Magnetic moments of PbV3O7 (P21/m)

The starting structure is that of PbTi3O7 (P21/m), with Ti replaced by V.

Method
VASP relaxed the atoms and the lattice in PBE+U, with PBE PAW potentials (O, V_pv, Pb_d), a 520 eV cutoff, Gaussian smearing of 0.05 eV, U = 3.25 eV on V d and 4×6×2 k-points along the computed cell's own vectors. r2SCAN was run once at that geometry, with no U, from the same starting spins. The spins are collinear and spin–orbit coupling is left out, so no moment has an orbital part. An atom's moment is the part within a sphere round it, so the atoms' moments needn't add up to the cell's. In a test, such moments on V to Ni lay typically 0.2 to 0.4 μB from measured ordered moments. In a test, a search of spin orders like the one below ended with antiparallel spins for three in four known antiferromagnets, and with parallel ones for seven in eight ferromagnets.

Computing times, on virtual CPUs of a shared Intel Xeon server
Method | k-points | Work | Runs | Total CPU time
PBE+U (VASP) | 4×6×2 | 1 cell of 22 atoms, relaxed | 5 | 4.4 h
r2SCAN (VASP) | 4×6×2 | 1 cell of 22 atoms, fixed geometry | 1 | 2 h
A total includes any relaxation, mostly from another method's geometry, and further runs for band edges, spin states, other properties or references, whose cells and meshes can differ.

The PBE+U formation energy is against the pure elements, each relaxed by the same method but with no U on V. It includes the fitted corrections of Wang et al. (2021) that the Materials Project uses: −0.687 eV for each O and −1.700 eV for each V. In a test on known compounds, such values lay typically 0.05 eV per atom from measured enthalpies, and over 0.18 in one case of ten. It doesn't show whether the crystal is stable against other compounds.

Structure
The crystal is monoclinic (P21/m). Its 22-atom cell in JSON:
{"lattice_angstrom": [[6.5715, 0.0, -0.0547], [0.0, 3.8421, 0.0], [-1.6041, 0.0, 10.8526]], "species": ["O", "O", "O", "O", "O", "O", "O", "O", "O", "O", "O", "O", "O", "O", "V", "V", "V", "V", "V", "V", "Pb", "Pb"], "fractional": [[0.4822, 0.75, 0.071], [0.5178, 0.25, 0.929], [0.7427, 0.75, 0.3793], [0.2573, 0.25, 0.6207], [0.3592, 0.75, 0.481], [0.6408, 0.25, 0.519], [0.8302, 0.75, 0.9403], [0.1698, 0.25, 0.0597], [0.9528, 0.75, 0.6271], [0.0472, 0.25, 0.3729], [0.5654, 0.75, 0.7118], [0.4346, 0.25, 0.2882], [0.2551, 0.75, 0.8243], [0.7449, 0.25, 0.1757], [0.5523, 0.75, 0.905], [0.4477, 0.25, 0.095], [0.7004, 0.75, 0.5601], [0.2996, 0.25, 0.4399], [0.2811, 0.75, 0.6559], [0.7189, 0.25, 0.3441], [0.9908, 0.75, 0.1553], [0.0092, 0.25, 0.8447]]}

Spin moments in μB, in the same order of atoms:
PBE+U: −0.03 −0.03 −0.05 −0.05 0.00 0.00 −0.06 −0.06 −0.10 −0.10 −0.04 −0.04 −0.04 −0.04 1.07 1.07 1.07 1.07 1.08 1.08 0.00 0.00
r2SCAN: −0.03 −0.03 −0.05 −0.05 0.01 0.01 −0.07 −0.07 −0.12 −0.12 −0.07 −0.07 −0.04 −0.04 1.04 1.04 1.03 1.03 1.16 1.16 0.00 0.00

Results
Net spin moment of the 22-atom cell: PBE+U gives 6.00 μB, r2SCAN gives 6.00 μB
Formation energy: PBE+U gives −2.313 eV/atom
Volume: PBE+U gives 12.44 Å³ per atom

In PBE+U the state given has parallel spins, and a gap at the computed k-points. Its spins started with sizes of 3 μB on V. The crystal was first relaxed from a start with parallel spins, and two other patterns of signs were then tried at that geometry. The first state is the one given. The nearest other had antiparallel spins that cancel, and lay 11 meV per atom of V above it. An order that wasn't tried may lie lower. The relaxation kept the symmetry of the atoms and their starting spins. Any distortions of under 0.02 Å were then averaged out.